Relaxed structures: VGeO4

Films of VGeO4 with (110) faces were cut to different thicknesses. Each has the bulk's composition, and bare surfaces. Indices refer to the conventional cell of the ordered crystal (I41md). The in-plane lattice was held at the bulk's, and all atoms relaxed.

VGeO4 (I41md), spin-polarized, relaxed in HSE06 (VASP):
{"group": "I4_1md", "cell": {"a": 6.225, "c": 5.875}, "sites": [["Ge", "4a", 0, 0, 0.7497], ["O", "8b", 0, 0.1941, 0.9955], ["O", "8b", 0, 0.1993, 0.5101], ["V", "4a", 0, 0, 0.2474]]}

The (110) surface of VGeO4 (I41md), 4.4 Å film, spin-polarized, relaxed in HSE06 (VASP):
12
Lattice="5.2916 0.0135 0 -2.0425 4.8815 0 0 0 16.9614" pbc="T T F"
O 2.063 0.449 6.482
O 3.641 2.826 6.467
V -0.461 3.822 7.27
Ge 3.337 1.314 7.503
O -0.26 1.841 8.084
O 1.399 4.391 8.076
O 2.42 1.95 8.885
O -1.281 4.282 8.877
Ge 2.316 3.755 9.459
V 0.561 1.381 9.691
O 4.662 0.385 10.494
O 1.042 2.89 10.479

The (110) surface of VGeO4 (I41md), 4.4 Å film, spin-polarized, relaxed in PBEsol (Quantum ESPRESSO):
12
Lattice="5.3134 -0.0005 0 -2.0639 4.8962 0 0 0 16.9614" pbc="T T F"
O 3.715 2.824 6.449
O 1.966 0.444 6.489
Ge 3.308 1.296 7.436
V -0.423 3.808 7.362
O 1.413 4.343 8.037
O -0.258 1.93 8.169
O -1.29 4.378 8.793
O 2.445 1.895 8.925
Ge 2.276 3.744 9.525
V 0.609 1.36 9.599
O 4.747 0.376 10.513
O 0.934 2.892 10.473

The (110) surface of VGeO4 (I41md), 4.4 Å film, spin-polarized, relaxed in r2SCAN (VASP):
12
Lattice="5.3108 0.0191 0 -2.0448 4.9014 0 0 0 16.9614" pbc="T T F"
O 2.062 0.458 6.474
O 3.65 2.846 6.459
V -0.455 3.836 7.274
Ge 3.351 1.32 7.493
O -0.253 1.853 8.077
O 1.415 4.406 8.069
O 2.437 1.956 8.893
O -1.275 4.304 8.884
Ge 2.329 3.771 9.469
V 0.568 1.385 9.687
O 4.672 0.396 10.502
O 1.039 2.909 10.488

The (110) surface of VGeO4 (I41md), 6.6 Å film, spin-polarized, relaxed in HSE06 (VASP):
18
Lattice="5.2916 0.0135 0 -2.0425 4.8815 0 0 0 19.1749" pbc="T T F"
O 3.779 2.727 6.445
O 2.192 0.358 6.456
V -0.354 3.752 7.251
Ge 3.441 1.232 7.522
O -0.197 1.83 8.148
O 1.471 4.355 8.15
O 2.396 1.96 8.784
O -1.286 4.332 8.768
V 0.79 1.19 9.587
Ge 2.438 3.673 9.587
O 4.491 0.498 10.407
O 0.876 2.969 10.391
O 1.763 0.529 11.027
O 3.442 3.047 11.025
Ge -0.201 3.65 11.653
V 3.594 1.131 11.924
O -0.522 2.159 12.718
O 1.046 4.541 12.73

The (110) surface of VGeO4 (I41md), 6.6 Å film, spin-polarized, relaxed in PBEsol (Quantum ESPRESSO):
18
Lattice="5.3134 -0.0005 0 -2.0639 4.8962 0 0 0 19.1749" pbc="T T F"
O 3.764 2.813 6.444
O 2.18 0.32 6.452
V -0.375 3.757 7.333
Ge 3.467 1.227 7.483
O -0.183 1.867 8.097
O 1.455 4.331 8.148
O 2.417 1.93 8.783
O -1.309 4.344 8.751
V 0.796 1.199 9.587
Ge 2.412 3.634 9.587
O 4.512 0.481 10.424
O 0.84 2.977 10.392
O 3.426 3.023 11.027
O 1.792 0.556 11.078
Ge -0.216 3.672 11.692
V 3.608 1.113 11.842
O -0.552 2.133 12.723
O 1.13 4.561 12.731

The (110) surface of VGeO4 (I41md), 6.6 Å film, spin-polarized, relaxed in r2SCAN (VASP):
18
Lattice="5.3108 0.0191 0 -2.0448 4.9014 0 0 0 19.1749" pbc="T T F"
O 3.765 2.782 6.438
O 2.197 0.361 6.45
V -0.365 3.772 7.266
Ge 3.461 1.244 7.508
O -0.188 1.847 8.105
O 1.48 4.372 8.149
O 2.418 1.961 8.789
O -1.286 4.344 8.765
V 0.79 1.19 9.587
Ge 2.438 3.673 9.587
O 4.503 0.502 10.41
O 0.868 2.99 10.386
O 3.454 3.062 11.026
O 1.776 0.544 11.07
Ge -0.197 3.673 11.666
V 3.618 1.128 11.909
O -0.52 2.165 12.725
O 1.101 4.55 12.737

The (110) surface of VGeO4 (I41md), 8.9 Å film, spin-polarized, relaxed in HSE06 (VASP):
24
Lattice="5.2916 0.0135 0 -2.0425 4.8815 0 0 0 21.3884" pbc="T T F"
O 2.122 0.394 6.448
O 3.748 2.737 6.435
V -0.408 3.793 7.255
Ge 3.375 1.266 7.509
O 1.409 4.402 8.147
O -0.254 1.868 8.169
O -1.349 4.369 8.75
O 2.343 2.011 8.765
V 0.725 1.253 9.568
Ge 2.38 3.713 9.599
O 4.493 0.502 10.43
O 0.856 2.98 10.422
O 1.848 0.495 10.958
O 3.502 2.987 10.966
V 3.371 1.26 11.82
Ge -0.266 3.706 11.789
O -0.303 2.004 12.623
O 1.297 4.376 12.639
O 2.392 1.875 13.219
O -1.237 4.395 13.241
Ge 0.729 1.259 13.879
V 2.238 3.8 14.134
O 4.768 0.401 14.941
O 1.102 2.731 14.953

The (110) surface of VGeO4 (I41md), 8.9 Å film, spin-polarized, relaxed in PBEsol (Quantum ESPRESSO):
24
Lattice="5.3134 -0.0005 0 -2.0639 4.8962 0 0 0 21.3884" pbc="T T F"
O 3.746 2.834 6.432
O 2.121 0.362 6.45
V -0.427 3.806 7.323
Ge 3.421 1.265 7.503
O -0.223 1.898 8.099
O 1.401 4.366 8.126
O -1.36 4.377 8.717
O 2.363 1.988 8.771
V 0.75 1.231 9.592
Ge 2.344 3.692 9.608
O 4.491 0.49 10.4
O 0.817 2.983 10.42
O 1.834 0.49 10.988
O 3.474 2.982 10.968
V 3.406 1.231 11.796
Ge -0.313 3.692 11.781
O -0.294 1.988 12.617
O 1.297 4.377 12.671
O 2.433 1.898 13.289
O -1.256 4.367 13.263
Ge 0.764 1.266 13.885
V 2.229 3.806 14.065
O 4.778 0.361 14.938
O 1.089 2.834 14.956

The (110) surface of VGeO4 (I41md), 8.9 Å film, spin-polarized, relaxed in r2SCAN (VASP):
24
Lattice="5.3108 0.0191 0 -2.0448 4.9014 0 0 0 21.3884" pbc="T T F"
O 2.142 0.396 6.443
O 3.737 2.813 6.435
V -0.415 3.815 7.272
Ge 3.412 1.279 7.509
O -0.231 1.882 8.111
O 1.42 4.409 8.146
O -1.344 4.38 8.735
O 2.367 2.012 8.771
V 0.746 1.234 9.577
Ge 2.373 3.715 9.607
O 4.494 0.506 10.408
O 0.839 3 10.418
O 1.839 0.496 10.98
O 3.494 3.01 10.97
V 3.402 1.244 11.812
Ge -0.282 3.706 11.782
O -0.289 2.002 12.618
O 1.312 4.389 12.653
O -1.235 4.399 13.243
O 2.424 1.892 13.277
Ge 0.757 1.269 13.88
V 2.241 3.825 14.116
O 4.798 0.405 14.945
O 1.081 2.803 14.954
